Computed properties of MoPt5 (P4/mmm)

This crystal was built from CrPt5 (P4/mmm) by replacing Cr by Mo.

GPAW relaxed the cell in PBEsol, with GPAW's PBE PAW data sets, plane waves to 550 eV, Gaussian smearing of 0.1 eV. A copy was also relaxed with the machine-learned potential PET-OMat-S and r2SCAN (VASP).

Computing times, on virtual CPUs of a shared Intel Xeon server
Method | k-points | One run
PBEsol (GPAW) | 14×14×3 | 97 s on 4 CPUs
r2SCAN (VASP) | 14×14×3 | not given
MS1 (VASP) | 14×14×3 | not given
PET-OMat-S | n/a | under 1 s on 1 CPU
One run is the wall time to compute the 6-atom cell from scratch, at fixed geometry with those k-points, plus any analysis of its bands, orbitals and charges, which differs between methods.

The density of states is a broadened average over interpolated bands, and can be 20% or more from the value at the Fermi level itself.

Tetragonal, P4/mmm (No. 123), with a = 2.739 Å, c = 11.996 Å
Mo 1a (0, 0, 0)
Pt 1d (1/2, 1/2, 1/2), 2g (0, 0, 0.3330), 2h (1/2, 1/2, 0.1599)

Property | PBEsol | PET-OMat-S | r2SCAN
Formation energy (eV/atom) | −0.175 | −0.184 | −0.176
Volume per atom (Å³) | 15.00 | 15.53 | 15.29
Bulk modulus (GPa) | n/a | 242 | n/a
Density of states at E_F (states/eV per atom) | 1.20 | n/a | 1.16
Highest phonon at Γ (cm⁻¹) | n/a | 213 | 227

It has no band gap in PBEsol, and the states at the Fermi level are mainly Pt d.

At 0 K, r2SCAN finds no imaginary vibration at the zone centre, though PET-OMat-S finds a vibration that is very soft or unstable.